Relaxed structures: In3AlO6

One point defect at a time was put into In3AlO6: Al vacancy; Al-on-In antisite (site 1 of 3); In vacancy (site 3 of 3). The perfect cell has 40 atoms. Its lattice was held, and the atoms relaxed.

A neutral Al vacancy in In3AlO6 (R3), 40-atom cell, spin-polarized, relaxed in PBE (VASP):
{"group": "R3", "cell": {"a": 10.784, "c": 14.262}, "sites": [["Al", "9b", 0.0001, 0.5001, 0.8491], ["In", "3a", 0, 0, 0.1442], ["In", "3a", 0, 0, 0.3607], ["In", "3a", 0, 0, 0.6446], ["In", "9b", 0.1664, 0.3386, 0.6923], ["In", "9b", 0.1679, 0.8287, 0.9697], ["In", "9b", 0.1685, 0.8302, 0.476], ["O", "9b", 0.0035, 0.3628, 0.7598], ["O", "9b", 0.0037, 0.8495, 0.7439], ["O", "9b", 0.018, 0.6687, 0.2451], ["O", "9b", 0.024, 0.1675, 0.2501], ["O", "9b", 0.0259, 0.8306, 0.0896], ["O", "9b", 0.1508, 0.4801, 0.248], ["O", "9b", 0.1652, 0.4764, 0.5861], ["O", "9b", 0.1712, 0.6946, 0.091]]}

A neutral Al-on-In antisite (site 1 of 3) in In3AlO6 (R3), 40-atom cell, relaxed in PBE (VASP):
{"group": "R3", "cell": {"a": 10.784, "c": 14.262}, "sites": [["Al", "3a", 0, 0, 0.3547], ["Al", "3a", 0, 0, 0.8502], ["Al", "9b", 0.0043, 0.4993, 0.8521], ["In", "3a", 0, 0, 0.1424], ["In", "3a", 0, 0, 0.6358], ["In", "9b", 0.007, 0.5046, 0.1391], ["In", "9b", 0.1658, 0.3338, 0.69], ["In", "9b", 0.1681, 0.8289, 0.9701], ["O", "9b", 0.0038, 0.8601, 0.7567], ["O", "9b", 0.0085, 0.3654, 0.7599], ["O", "9b", 0.0224, 0.1605, 0.2532], ["O", "9b", 0.0238, 0.6682, 0.2461], ["O", "9b", 0.0249, 0.8246, 0.0912], ["O", "9b", 0.1468, 0.4773, 0.2496], ["O", "9b", 0.1663, 0.0171, 0.9158], ["O", "9b", 0.1677, 0.1435, 0.4151]]}

A neutral In vacancy (site 3 of 3) in In3AlO6 (R3), 40-atom cell, spin-polarized, relaxed in PBE (VASP):
{"group": "R3", "cell": {"a": 10.784, "c": 14.262}, "sites": [["Al", "3a", 0, 0, 0.8453], ["Al", "9b", 0.0051, 0.5037, 0.8474], ["In", "3a", 0, 0, 0.136], ["In", "3a", 0, 0, 0.3558], ["In", "9b", 0.0025, 0.5014, 0.635], ["In", "9b", 0.0044, 0.5008, 0.1419], ["In", "9b", 0.0173, 0.5106, 0.3561], ["O", "9b", 0.003, 0.8582, 0.7675], ["O", "9b", 0.009, 0.3636, 0.754], ["O", "9b", 0.0175, 0.1637, 0.2464], ["O", "9b", 0.0189, 0.822, 0.0895], ["O", "9b", 0.0243, 0.671, 0.2499], ["O", "9b", 0.129, 0.4587, 0.2458], ["O", "9b", 0.1643, 0.0205, 0.9186], ["O", "9b", 0.1747, 0.6983, 0.0904]]}
